Relaxed structures: ZrTa2NbN4

Films of ZrTa2NbN4 with (11-20) faces were cut to different thicknesses. Each has the bulk's composition, and bare surfaces. The in-plane lattice was held at the bulk's, and all atoms relaxed.

ZrTa2NbN4 (P-6m2), relaxed in r2SCAN+D3(BJ):
{"group": "P-6m2", "cell": {"a": 2.992, "c": 11.147}, "sites": [["N", "2i", "2/3", "1/3", 0.1323], ["N", "2i", "2/3", "1/3", 0.3748], ["Nb", "1b", 0, 0, 0.5], ["Ta", "2h", "1/3", "2/3", 0.2504], ["Zr", "1a", 0, 0, 0]]}

The (11-20) surface of ZrTa2NbN4 (P-6m2), 4.5 Å film, relaxed in r2SCAN:
24
Lattice="11.188 0 0 0 5.1998 0 0 0 15.992" pbc="T T F"
Zr 0 2.877 6.479
N 1.47 4.354 6.55
N 9.718 4.354 6.55
Ta 2.877 0.568 6.632
Ta 8.311 0.568 6.632
Nb 5.594 2.862 6.644
N 4.21 4.334 6.56
N 6.978 4.334 6.56
Zr 0 0.095 7.996
Nb 5.594 0.148 7.996
N 4.178 1.729 7.996
N 7.01 1.729 7.996
N 1.427 1.761 7.996
N 9.761 1.761 7.996
Ta 2.802 3.335 7.996
Ta 8.386 3.335 7.996
Nb 5.594 2.862 9.348
Ta 2.877 0.568 9.36
Ta 8.311 0.568 9.36
N 4.21 4.334 9.432
N 6.978 4.334 9.432
N 1.47 4.354 9.442
N 9.718 4.354 9.442
Zr 0 2.877 9.513

The (11-20) surface of ZrTa2NbN4 (P-6m2), 4.5 Å film, relaxed in PBEsol:
24
Lattice="11.0591 0 0 0 5.1822 0 0 0 15.992" pbc="T T F"
Zr 0 2.838 6.492
Ta 2.83 0.587 6.64
Ta 8.229 0.587 6.64
N 1.453 4.326 6.555
N 4.162 4.325 6.56
N 6.897 4.325 6.56
N 9.606 4.326 6.555
Nb 5.53 2.852 6.657
Zr 0 0.09 7.996
Nb 5.53 0.143 7.996
N 4.135 1.724 7.996
N 6.924 1.724 7.996
N 1.408 1.754 7.996
N 9.651 1.754 7.996
Ta 2.767 3.332 7.996
Ta 8.292 3.332 7.996
Nb 5.53 2.852 9.335
Ta 2.83 0.587 9.352
Ta 8.229 0.587 9.352
N 1.453 4.326 9.437
N 4.162 4.325 9.432
N 6.897 4.325 9.432
N 9.606 4.326 9.437
Zr 0 2.838 9.5

The (11-20) surface of ZrTa2NbN4 (P-6m2), 4.5 Å film, relaxed in r2SCAN+D3(BJ):
24
Lattice="11.1464 0 0 0 5.1826 0 0 0 15.992" pbc="T T F"
Zr 0 2.86 6.473
N 1.464 4.34 6.546
N 9.683 4.34 6.546
Ta 2.866 0.574 6.626
Ta 8.28 0.574 6.626
Nb 5.573 2.844 6.633
N 4.194 4.319 6.563
N 6.953 4.319 6.563
Zr 0 0.09 7.996
Nb 5.573 0.143 7.996
N 4.171 1.73 7.996
N 6.975 1.73 7.996
N 1.427 1.75 7.996
N 9.72 1.75 7.996
Ta 2.793 3.328 7.996
Ta 8.354 3.328 7.996
Ta 2.866 0.574 9.366
Ta 8.28 0.574 9.366
Nb 5.573 2.844 9.359
N 1.464 4.34 9.446
N 4.194 4.319 9.429
N 6.953 4.319 9.429
N 9.683 4.34 9.446
Zr 0 2.86 9.519

The (11-20) surface of ZrTa2NbN4 (P-6m2), 6.0 Å film, relaxed in r2SCAN:
32
Lattice="11.188 0 0 0 5.1998 0 0 0 17.488" pbc="T T F"
Zr 0 2.874 6.425
N 1.472 4.348 6.538
N 9.716 4.348 6.538
Ta 2.839 0.586 6.637
Ta 8.349 0.586 6.637
Nb 5.594 2.851 6.635
N 4.211 4.351 6.602
N 6.977 4.351 6.602
N 1.466 1.735 7.89
N 9.722 1.735 7.89
Zr 0 0.053 7.97
Nb 5.594 0.104 7.988
N 4.195 1.736 7.97
N 6.993 1.736 7.97
Ta 2.813 3.368 7.965
Ta 8.375 3.368 7.965
Ta 2.813 0.768 9.523
Ta 8.375 0.768 9.523
Zr 0 2.653 9.518
Nb 5.594 2.704 9.5
N 4.195 4.336 9.518
N 6.993 4.336 9.518
N 1.466 4.335 9.598
N 9.722 4.335 9.598
Nb 5.594 0.251 10.853
N 4.211 1.751 10.886
N 6.977 1.751 10.886
Ta 2.839 3.186 10.851
Ta 8.349 3.186 10.851
N 1.472 1.748 10.95
N 9.716 1.748 10.95
Zr 0 0.274 11.063

The (11-20) surface of ZrTa2NbN4 (P-6m2), 6.0 Å film, relaxed in PBEsol:
32
Lattice="11.0591 0 0 0 5.1822 0 0 0 17.488" pbc="T T F"
Zr 0 2.832 6.43
N 1.449 4.318 6.541
N 9.61 4.318 6.541
Ta 2.787 0.603 6.641
Ta 8.272 0.603 6.641
N 4.158 4.339 6.598
N 6.901 4.339 6.598
Nb 5.53 2.842 6.652
N 1.446 1.726 7.91
N 9.613 1.726 7.91
Zr 0 0.051 7.969
Nb 5.53 0.106 7.983
N 4.152 1.736 7.975
N 6.907 1.736 7.975
Ta 2.778 3.364 7.97
Ta 8.281 3.364 7.97
Ta 2.778 0.773 9.518
Ta 8.281 0.773 9.518
Zr 0 2.642 9.519
Nb 5.53 2.697 9.505
N 4.152 4.327 9.513
N 6.907 4.327 9.513
N 1.446 4.317 9.578
N 9.613 4.317 9.578
Nb 5.53 0.251 10.836
Ta 2.787 3.194 10.847
Ta 8.272 3.194 10.847
N 1.449 1.727 10.947
N 4.158 1.748 10.89
N 6.901 1.748 10.89
N 9.61 1.727 10.947
Zr 0 0.24 11.058

The (11-20) surface of ZrTa2NbN4 (P-6m2), 6.0 Å film, relaxed in r2SCAN+D3(BJ):
32
Lattice="11.1464 0 0 0 5.1826 0 0 0 17.488" pbc="T T F"
Zr 0 2.858 6.419
N 1.466 4.334 6.536
N 9.681 4.334 6.536
Ta 2.829 0.591 6.632
Ta 8.318 0.591 6.632
Nb 5.573 2.832 6.63
N 4.195 4.336 6.6
N 6.952 4.336 6.6
N 1.46 1.729 7.893
N 9.687 1.729 7.893
Zr 0 0.049 7.973
Nb 5.573 0.097 7.989
N 4.18 1.73 7.973
N 6.967 1.73 7.973
Ta 2.802 3.364 7.967
Ta 8.344 3.364 7.967
Ta 2.802 0.772 9.521
Ta 8.344 0.772 9.521
Zr 0 2.641 9.515
Nb 5.573 2.689 9.499
N 4.18 4.321 9.515
N 6.967 4.321 9.515
N 1.46 4.321 9.595
N 9.687 4.321 9.595
Nb 5.573 0.241 10.858
N 4.195 1.745 10.888
N 6.952 1.745 10.888
Ta 2.829 3.183 10.856
Ta 8.318 3.183 10.856
N 1.466 1.743 10.952
N 9.681 1.743 10.952
Zr 0 0.267 11.069

The (11-20) surface of ZrTa2NbN4 (P-6m2), 7.5 Å film, relaxed in r2SCAN:
40
Lattice="11.188 0 0 0 5.1998 0 0 0 18.984" pbc="T T F"
Zr 0 2.894 6.404
N 1.495 4.361 6.51
N 9.693 4.361 6.51
Ta 2.889 0.599 6.615
Ta 8.299 0.599 6.615
Nb 5.594 2.814 6.638
N 4.217 4.331 6.611
N 6.971 4.331 6.611
Zr 0 0.054 7.921
N 1.473 1.74 7.869
N 9.715 1.74 7.869
Nb 5.594 0.071 8.006
N 4.188 1.728 8.011
N 7 1.728 8.011
Ta 2.802 3.396 7.99
Ta 8.386 3.396 7.99
Ta 2.796 0.845 9.492
Ta 8.392 0.845 9.492
Zr 0 2.639 9.492
Nb 5.594 2.611 9.492
N 1.466 4.332 9.492
N 4.174 4.321 9.492
N 7.014 4.321 9.492
N 9.722 4.332 9.492
Nb 5.594 0.071 10.978
N 4.188 1.728 10.973
N 7 1.728 10.973
Ta 2.802 3.396 10.994
Ta 8.386 3.396 10.994
Zr 0 0.054 11.063
N 1.473 1.74 11.115
N 9.715 1.74 11.115
Nb 5.594 2.814 12.346
Ta 2.889 0.599 12.369
Ta 8.299 0.599 12.369
N 4.217 4.331 12.373
N 6.971 4.331 12.373
N 1.495 4.361 12.474
N 9.693 4.361 12.474
Zr 0 2.894 12.58

The (11-20) surface of ZrTa2NbN4 (P-6m2), 7.5 Å film, relaxed in PBEsol:
40
Lattice="11.0591 0 0 0 5.1822 0 0 0 18.984" pbc="T T F"
Zr 0 2.849 6.406
N 1.47 4.329 6.523
N 9.59 4.329 6.523
Ta 2.835 0.617 6.624
Ta 8.224 0.617 6.624
N 4.165 4.321 6.6
N 6.894 4.321 6.6
Nb 5.53 2.811 6.656
Zr 0 0.05 7.923
N 1.449 1.732 7.894
N 9.611 1.732 7.894
Nb 5.53 0.074 8.003
N 4.144 1.725 8.018
N 6.916 1.725 8.018
Ta 2.77 3.388 7.988
Ta 8.289 3.388 7.988
Ta 2.763 0.842 9.492
Ta 8.296 0.842 9.492
Zr 0 2.618 9.492
Nb 5.53 2.612 9.492
N 1.448 4.313 9.492
N 4.135 4.319 9.492
N 6.924 4.319 9.492
N 9.612 4.313 9.492
Nb 5.53 0.074 10.981
N 4.144 1.725 10.966
N 6.916 1.725 10.966
Ta 2.77 3.388 10.996
Ta 8.289 3.388 10.996
Zr 0 0.05 11.061
N 1.449 1.732 11.09
N 9.611 1.732 11.09
Nb 5.53 2.811 12.328
Ta 2.835 0.617 12.36
Ta 8.224 0.617 12.36
N 4.165 4.321 12.384
N 6.894 4.321 12.384
N 1.47 4.329 12.461
N 9.59 4.329 12.461
Zr 0 2.849 12.578

The (11-20) surface of ZrTa2NbN4 (P-6m2), 7.5 Å film, relaxed in r2SCAN+D3(BJ):
40
Lattice="11.1464 0 0 0 5.1826 0 0 0 18.984" pbc="T T F"
Zr 0 2.876 6.402
N 1.488 4.347 6.507
N 9.659 4.347 6.507
Ta 2.88 0.603 6.613
Ta 8.267 0.603 6.613
Nb 5.573 2.798 6.636
N 4.202 4.316 6.609
N 6.944 4.316 6.609
Zr 0 0.048 7.923
N 1.465 1.734 7.872
N 9.682 1.734 7.872
Nb 5.573 0.068 8.006
N 4.172 1.724 8.014
N 6.974 1.724 8.014
Ta 2.79 3.389 7.989
Ta 8.357 3.389 7.989
Ta 2.783 0.846 9.492
Ta 8.363 0.846 9.492
Zr 0 2.623 9.492
Nb 5.573 2.604 9.492
N 1.459 4.317 9.492
N 4.16 4.308 9.492
N 6.987 4.308 9.492
N 9.687 4.317 9.492
Nb 5.573 0.068 10.978
N 4.172 1.724 10.97
N 6.974 1.724 10.97
Ta 2.79 3.389 10.995
Ta 8.357 3.389 10.995
Zr 0 0.048 11.061
N 1.465 1.734 11.112
N 9.682 1.734 11.112
Nb 5.573 2.798 12.348
Ta 2.88 0.603 12.371
Ta 8.267 0.603 12.371
N 4.202 4.316 12.375
N 6.944 4.316 12.375
N 1.488 4.347 12.477
N 9.659 4.347 12.477
Zr 0 2.876 12.582
